Relaxed structures: AgScTe2

In AgScTe2 at 1 GPa, every Sc atom was replaced by Al, Ga or Y. Each began in the structure of AgScTe2, and the atoms and the lattice relaxed at 1 GPa within its symmetry.

AgAlTe2 (P4/mmm), at 1 GPa, relaxed in PBE (Quantum ESPRESSO):
{"group": "P4/mmm", "cell": {"a": 4.128, "c": 5.778}, "sites": [["Ag", "1a", 0, 0, 0], ["Al", "1d", 0.5, 0.5, 0.5], ["Te", "1b", 0, 0, 0.5], ["Te", "1c", 0.5, 0.5, 0]]}

AgGaTe2 (P4/mmm), at 1 GPa, relaxed in PBE (Quantum ESPRESSO):
{"group": "P4/mmm", "cell": {"a": 4.141, "c": 5.814}, "sites": [["Ag", "1a", 0, 0, 0], ["Ga", "1d", 0.5, 0.5, 0.5], ["Te", "1b", 0, 0, 0.5], ["Te", "1c", 0.5, 0.5, 0]]}

AgYTe2 (P4/mmm), at 1 GPa, relaxed in PBE (Quantum ESPRESSO):
{"group": "P4/mmm", "cell": {"a": 4.316, "c": 6.111}, "sites": [["Ag", "1a", 0, 0, 0], ["Te", "1b", 0, 0, 0.5], ["Te", "1c", 0.5, 0.5, 0], ["Y", "1d", 0.5, 0.5, 0.5]]}
